Computed properties of CaMnCo10 (P6/mmm)

This crystal was modelled from CaTiCo10 (P6/mmm; itself made from YCo5 by substitution) by replacing Ti by Mn.

How was it computed?
We optimised the atoms and lattice with plane-wave PBE in Quantum ESPRESSO, keeping the symmetry. For comparison we relaxed it with the machine-learned potential PET-OMat-S and rev-vdW-DF2 (VASP).

Computing times, on virtual CPUs of a shared server
Method | k-points | One run
PBE (Quantum ESPRESSO) | 8×8×4 | 2.9 min on 16 CPUs
rev-vdW-DF2 (VASP) | 8×8×4 | not given
PET-OMat-S | n/a | 1.1 s on 1 CPU
One run is the wall time to compute the 12-atom cell from scratch, at fixed geometry with those k-points, plus any analysis of its bands, orbitals and charges, which differs between methods.

The formation energy's elemental references include antiferromagnetic fcc Mn. The spins were started parallel, and another order may lie lower.

Where are the atoms?
The crystal is hexagonal (P6/mmm). Its primitive cell in extended XYZ format, in Å:
12
Lattice="-2.3994 4.1559 0 -2.3994 -4.1559 0 0 0 7.9894" pbc="T T T"
Ca 0 0 3.995
Mn 0 0 0
Co -2.399 -1.385 0
Co -2.399 1.385 0
Co -1.2 2.078 1.97
Co -1.2 -2.078 1.97
Co -2.399 0 1.97
Co -2.399 -1.385 3.995
Co -2.399 1.385 3.995
Co -1.2 2.078 6.02
Co -1.2 -2.078 6.02
Co -2.399 0 6.02

What does the calculation predict?
Property | Method and value
Formation energy (eV/atom) | PBE gives 0.185, PET-OMat-S gives 0.183
Spin moment per atom (μB) | PBE gives 1.74, rev-vdW-DF2 gives 1.65
Volume per atom (Å³) | PBE gives 13.28, PET-OMat-S gives 13.17, rev-vdW-DF2 gives 12.83
Bulk modulus (GPa) | PET-OMat-S gives 132

It has no band gap in PBE, and the states at the Fermi level are mainly Co d. Local-orbital PBEsol in the program CP2K has no result, as it didn't converge within the allowed steps.

What is known of its stability?
At 0 K, PET-OMat-S finds no imaginary vibration in a supercell of 48 atoms. In PBE it is unstable against its elements.